Relaxed structures: CoAl

In CoAl, a fraction x of the Al atoms was replaced by Fe. Every composition used one cell of 6 atoms with 3 of these sites, and the atoms and the lattice relaxed.

Co3Al2Fe (P-3m1), spin-polarized, relaxed in PBE (VASP):
{"group": "P-3m1", "cell": {"a": 4.022, "c": 4.948}, "sites": [["Al", "2d", "1/3", "2/3", 0.3303], ["Co", "1b", 0, 0, 0.5], ["Co", "2d", "1/3", "2/3", 0.8369], ["Fe", "1a", 0, 0, 0]]}

Co3AlFe2 (P-3m1), spin-polarized, relaxed in PBE (VASP):
{"group": "P-3m1", "cell": {"a": 4.022, "c": 4.954}, "sites": [["Al", "1a", 0, 0, 0], ["Co", "1b", 0, 0, 0.5], ["Co", "2d", "1/3", "2/3", 0.8246], ["Fe", "2d", "1/3", "2/3", 0.3278]]}

CoFe (R-3m), spin-polarized, relaxed in PBE (VASP):
{"group": "R-3m", "cell": {"a": 4.017, "c": 4.926}, "sites": [["Co", "3b", 0, 0, 0.5], ["Fe", "3a", 0, 0, 0]]}
